Relaxed structures: Sr2Pd5Cd5

Biaxial strain was applied to Sr2Pd5Cd5 in the (0001) plane. Positive strain is tensile. The atoms and the rest of the lattice relaxed, so that the only stress is the imposed one.

Sr2Pd5Cd5 (P-6m2), -1.2% biaxial strain in the (0001) plane, relaxed in PBE (VASP):
{"group": "P-6m2", "cell": {"a": 5.68, "c": 9.331}, "sites": [["Cd", "2i", "2/3", "1/3", 0.2359], ["Cd", "3k", 0.004, 0.502, 0.5], ["Pd", "2h", "1/3", "2/3", 0.2478], ["Pd", "3j", 0.0079, 0.5039, 0], ["Sr", "2g", 0, 0, 0.2013]]}

Sr2Pd5Cd5 (P-6m2), +1.2% biaxial strain in the (0001) plane, relaxed in PBE (VASP):
{"group": "P-6m2", "cell": {"a": 5.818, "c": 9.171}, "sites": [["Cd", "2i", "2/3", "1/3", 0.234], ["Cd", "3k", 0.0046, 0.5023, 0.5], ["Pd", "2h", "1/3", "2/3", 0.2486], ["Pd", "3j", 0.0111, 0.5055, 0], ["Sr", "2g", 0, 0, 0.204]]}

Sr2Pd5Cd5 (P-6m2), +2.4% biaxial strain in the (0001) plane, relaxed in PBE (VASP):
{"group": "P-6m2", "cell": {"a": 5.887, "c": 9.078}, "sites": [["Cd", "2i", "2/3", "1/3", 0.2329], ["Cd", "3k", 0.0047, 0.5023, 0.5], ["Pd", "2h", "1/3", "2/3", 0.2493], ["Pd", "3j", 0.0131, 0.5066, 0], ["Sr", "2g", 0, 0, 0.2056]]}

Sr2Pd5Cd5 (P-6m2), +2.4% biaxial strain in the (0001) plane, other dimensions held, relaxed in PBE (VASP):
{"group": "P-6m2", "cell": {"a": 5.887, "c": 9.252}, "sites": [["Cd", "2i", "2/3", "1/3", 0.2318], ["Cd", "3k", 0.0048, 0.5024, 0.5], ["Pd", "2h", "1/3", "2/3", 0.2489], ["Pd", "3j", 0.013, 0.5065, 0], ["Sr", "2g", 0, 0, 0.2032]]}
